Tetragonal Sc2Cu2Al from first principles

Sc2Cu2Al was built from Sc2Cu2In (P4/mbm) by replacing In by Al.

How was it computed?
VASP relaxed the cell in r2SCAN, with PBE PAW potentials (Al, Sc_sv, Cu), a 500 eV cutoff, Gaussian smearing of 0.1 eV. A copy was also relaxed with PBEsol (VASP) and the machine-learned potential PET-MAD-S 1.6.

Computing times, on virtual CPUs of a shared Intel Xeon server
Method | k-points | One run
r2SCAN (VASP) | 5×5×9 | 6.1 min on 2 CPUs
PBEsol (VASP) | 5×5×9 | 2.3 min on 1 CPU
PET-MAD-S 1.6 | n/a | under 1 s on 1 CPU
One run is the wall time to compute the 10-atom cell from scratch, at fixed geometry with those k-points, plus any analysis of its bands, orbitals and charges, which differs between methods.

In a related crystal, the density of states at E_F still moved on a denser k-mesh. Optical values are for the mean permittivity over polarisations, from direct transitions, broadened by 0.1 eV or more, and lack excitons, local fields and phonons. They have a k-mesh of their own (8×8×12), which can leave them a few per cent off. Free electrons have Gaussian fillings of 0.2 eV here, and an assumed damping of 0.1 eV. In tests on known metals, the reflectance of orange or red light was typically 5 points off, but up to 30 in coloured ones such as copper and gold. In tests on known crystals, the index and extinction at 193 nm were typically 0.1 off, and at times 0.6. The density of states is a broadened average over interpolated bands, and can be 20% or more from the value at the Fermi level itself. A review of the runs doubts the density of states from r2SCAN (VASP) and PBEsol (VASP), as the k-mesh, or the interpolation on it, may be too coarse.

Where are the atoms?
data_Sc2Cu2Al
_symmetry_space_group_name_H-M 'P4/mbm'
_symmetry_Int_Tables_number 127
_cell_length_a 6.965
_cell_length_b 6.965
_cell_length_c 3.513
_cell_angle_alpha 90
_cell_angle_beta 90
_cell_angle_gamma 90
loop_
_atom_site_label
_atom_site_fract_x
_atom_site_fract_y
_atom_site_fract_z
Sc1 0.3284 0.1716 0
Cu1 0.1265 0.3735 0.5
Al1 0 0 0.5

What is known of its stability?
At 0 K, PET-MAD-S 1.6 finds a vibration that is very soft or unstable.

What does the calculation predict?
Property | r2SCAN | PBEsol | PET-MAD-S 1.6
Formation energy (eV/atom) | −0.387 | −0.368 | −0.384
Volume per atom (Å³) | 17.04 | 16.67 | 17.05
Reflectance at 589 nm (%) | 56.9 | 59.8 | n/a
Refractive index at 589 nm | 2.63 | 2.66 | n/a
Extinction coefficient at 193 nm | 1.95 | 2.13 | n/a
Bulk modulus (GPa) | n/a | n/a | 79
Density of states at E_F (states/eV per atom) | 0.69 | 0.75 | n/a

It has no band gap in r2SCAN.